MoHfP2 (P-3m1)

This crystal was modelled from CrMnP2 (P-3m1; itself made from CrAs by substitution) by replacing Cr by Mo, then replacing Mn by Hf.

How was it computed?
We optimised the atoms and lattice with plane-wave PBE in VASP, keeping the symmetry. For comparison we relaxed it with the machine-learned potential MACE-MPA-0.

Computing times, on virtual CPUs of a shared server
Method | k-points | One run
PBE (VASP) | 13×13×6 | not given
r2SCAN (GPAW) | 13×13×6 | 3.1 min on 2 CPUs
MACE-MPA-0 | n/a | under 1 s on 1 CPU
One run is the wall time to compute the 4-atom cell from scratch, at fixed geometry with those k-points, plus any analysis of its bands, orbitals and charges, which differs between methods.

A machine-learned potential finds that this structure, once disturbed, distorts and gains at least 15 meV per atom. The density of states is a broadened average over interpolated bands, and can be 20% or more from the value at the Fermi level itself. The formation energy's elemental references include orthorhombic P. The Fermi velocity is from interpolated bands, which at times puts it 10 to 20% too low.

Where are the atoms?
{"space_group": "P-3m1 (No. 164)", "abc_angstrom": [3.317, 3.317, 6.758], "angles": [90, 90, 120], "sites": [["P", "2d", 0.3333, 0.6667, 0.2648], ["Mo", "1b", 0, 0, 0.5], ["Hf", "1a", 0, 0, 0]]}

What is known of its stability?
At 0 K, MACE-MPA-0 finds it unstable, with imaginary vibration in a supercell of 16 atoms (down to 79i cm⁻¹).

What does the calculation predict?
Property | PBE | MACE-MPA-0
Formation energy (eV/atom) | −0.852 | −0.831
Volume per atom (Å³) | 16.10 | 15.66
Bulk modulus (GPa) | n/a | 195
Density of states at E_F (states/eV per atom) | 0.41 | n/a
Mean Fermi velocity (10⁵ m/s) | 3.9 | n/a

It has no band gap in PBE, and the states at the Fermi level are mainly Mo d and Hf d.